Monoclinic Ca3Ga4Sn2 from first principles

Ca3Ga4Sn2 was derived from Ca3Ga4Si2 (C2/m) by replacing Si by Sn.

Method
The geometry is from PBEsol (GPAW, 550 eV cutoff) under symmetry constraints. Values from the machine-learned potential PET-OMat-S and r2SCAN (GPAW) follow a separate relaxation.

Computing times, on virtual CPUs of a shared Intel Xeon server
Method | k-points | One run
PBEsol (GPAW) | 9×9×4 | 7 min on 8 CPUs
r2SCAN (GPAW) | 9×9×4 | 19 min on 8 CPUs
PET-OMat-S | n/a | under 1 s on 1 CPU
One run is the wall time to compute the 9-atom cell from scratch, at fixed geometry with those k-points, plus any analysis of its bands, orbitals and charges, which differs between methods.

The density of states is a broadened average over interpolated bands, and can be 20% or more from the value at the Fermi level itself. The k-mesh alone can make changes of about 3% in the density of states, so its trend here is hardly resolved.

Properties
Method | Formation energy (eV/atom) | Volume per atom (Å³) | Bulk modulus (GPa) | Density of states at E_F (states/eV per atom)
PBEsol | −0.506 | 24.00 | n/a | 0.31
PET-OMat-S | −0.471 | 25.07 | 41 | n/a
r2SCAN | n/a | 25.00 | n/a | 0.25

It has no band gap in PBEsol.

Stability
At 0 K, PET-OMat-S finds no imaginary vibration in a supercell of 72 atoms.

Structure
The crystal is monoclinic (C2/m). Its primitive cell in POSCAR format:
Ca3Ga4Sn2
1.0
5.8171 -2.208 -0.1928
5.8171 2.208 -0.1928
-1.7233 0 8.4661
Sn Ca Ga
2 3 4
Direct
0.3868 0.3868 0.717
0.6132 0.6132 0.283
0 0 0
0.3216 0.3216 0.3368
0.6784 0.6784 0.6632
0.0053 0.0053 0.3544
0.9947 0.9947 0.6456
0.2495 0.2495 0.9292
0.7505 0.7505 0.0708